Relaxed structures: Mn2Fe3

Biaxial strain was applied to Mn2Fe3 in the (001) plane. Positive strain is tensile. Indices refer to the conventional cell of the ordered crystal (Fmmm). On the cubic axes of the simpler crystal in which Mn and Fe aren't told apart, (001) is of the type {110}. The atoms and the rest of the lattice relaxed, so that the only stress is the imposed one.

Mn2Fe3 (Fmmm), -1.2% biaxial strain in the (001) plane, spin-polarized, relaxed in PBEsol (VASP):
{"group": "Fmmm", "cell": {"a": 2.726, "b": 3.854, "c": 20.024}, "sites": [["Fe", "4b", 0, 0, 0.5], ["Fe", "8i", 0, 0, 0.3001], ["Mn", "8i", 0, 0, 0.1001]]}

Mn2Fe3 (Fmmm), -2.4% biaxial strain in the (001) plane, spin-polarized, relaxed in PBEsol (VASP):
{"group": "Fmmm", "cell": {"a": 2.693, "b": 3.807, "c": 20.19}, "sites": [["Fe", "4b", 0, 0, 0.5], ["Fe", "8i", 0, 0, 0.3001], ["Mn", "8i", 0, 0, 0.1001]]}

Mn2Fe3 (Fmmm), -3.6% biaxial strain in the (001) plane, spin-polarized, relaxed in PBEsol (VASP):
{"group": "Fmmm", "cell": {"a": 2.659, "b": 3.76, "c": 20.354}, "sites": [["Fe", "4b", 0, 0, 0.5], ["Fe", "8i", 0, 0, 0.3001], ["Mn", "8i", 0, 0, 0.1001]]}

Mn2Fe3 (Fmmm), -3.6% biaxial strain in the (001) plane, other dimensions held, spin-polarized, relaxed in PBEsol (VASP):
{"group": "Fmmm", "cell": {"a": 2.659, "b": 3.76, "c": 19.858}, "sites": [["Fe", "4b", 0, 0, 0.5], ["Fe", "8i", 0, 0, 0.3], ["Mn", "8i", 0, 0, 0.1001]]}
